Relaxed structures: TiCrC2

In TiCrC2, one Cr atom in 7 was replaced by Fe or Mo. All runs used one cell of 28 atoms, in which the atoms and the lattice relaxed.

TiCrC2 (R-3m), relaxed in LDA (CP2K):
{"group": "R-3m", "cell": {"a": 2.906, "c": 14.298}, "sites": [["C", "6c", 0, 0, 0.2545], ["Cr", "3a", 0, 0, 0], ["Ti", "3b", 0, 0, 0.5]]}

Fe substituting for Cr in TiCrC2 (R-3m), 1 in 7, spin-polarized, relaxed in PBEsol (our DFT code):
{"group": "R-3", "cell": {"a": 7.78, "c": 14.312}, "sites": [["C", "6c", 0, 0, 0.2511], ["C", "18f", 0.0472, 0.2388, 0.9238], ["C", "18f", 0.0482, 0.2385, 0.4127], ["Cr", "18f", 0.0403, 0.2266, 0.667], ["Fe", "3a", 0, 0, 0], ["Ti", "3b", 0, 0, 0.5], ["Ti", "18f", 0.0473, 0.2376, 0.1642]]}

Fe substituting for Cr in TiCrC2 (R-3m), 1 in 7, spin-polarized, relaxed in r2SCAN (our DFT code) (doubtful):
{"group": "R-3", "cell": {"a": 7.965, "c": 14.378}, "sites": [["C", "6c", 0, 0, 0.2523], ["C", "18f", 0.0465, 0.809, 0.9209], ["C", "18f", 0.0476, 0.8093, 0.4132], ["Cr", "18f", 0.0484, 0.8114, 0.6665], ["Fe", "3a", 0, 0, 0], ["Ti", "3b", 0, 0, 0.5], ["Ti", "18f", 0.0472, 0.8097, 0.1659]]}

Mo substituting for Cr in TiCrC2 (R-3m), 1 in 7, relaxed in PBEsol (our DFT code):
{"group": "R-3", "cell": {"a": 7.793, "c": 14.539}, "sites": [["C", "6c", 0, 0, 0.2536], ["C", "18f", 0.0467, 0.2372, 0.4125], ["C", "18f", 0.0497, 0.2449, 0.9194], ["Cr", "18f", 0.0415, 0.2298, 0.6662], ["Mo", "3a", 0, 0, 0], ["Ti", "3b", 0, 0, 0.5], ["Ti", "18f", 0.0487, 0.239, 0.167]]}

Mo substituting for Cr in TiCrC2 (R-3m), 1 in 7, relaxed in r2SCAN (our DFT code):
{"group": "R-3", "cell": {"a": 7.848, "c": 14.647}, "sites": [["C", "6c", 0, 0, 0.2534], ["C", "18f", 0.0471, 0.237, 0.4126], ["C", "18f", 0.0494, 0.244, 0.9192], ["Cr", "18f", 0.0396, 0.2267, 0.6659], ["Mo", "3a", 0, 0, 0], ["Ti", "3b", 0, 0, 0.5], ["Ti", "18f", 0.048, 0.2394, 0.1672]]}

Mo substituting for Cr in TiCrC2 (R-3m), 1 in 7, relaxed in LDA (CP2K):
{"group": "R-3", "cell": {"a": 7.734, "c": 14.417}, "sites": [["C", "6c", 0, 0, 0.2537], ["C", "18f", 0.0466, 0.2371, 0.4124], ["C", "18f", 0.0499, 0.2456, 0.9193], ["Cr", "18f", 0.0413, 0.2298, 0.6662], ["Mo", "3a", 0, 0, 0], ["Ti", "3b", 0, 0, 0.5], ["Ti", "18f", 0.0488, 0.2391, 0.167]]}
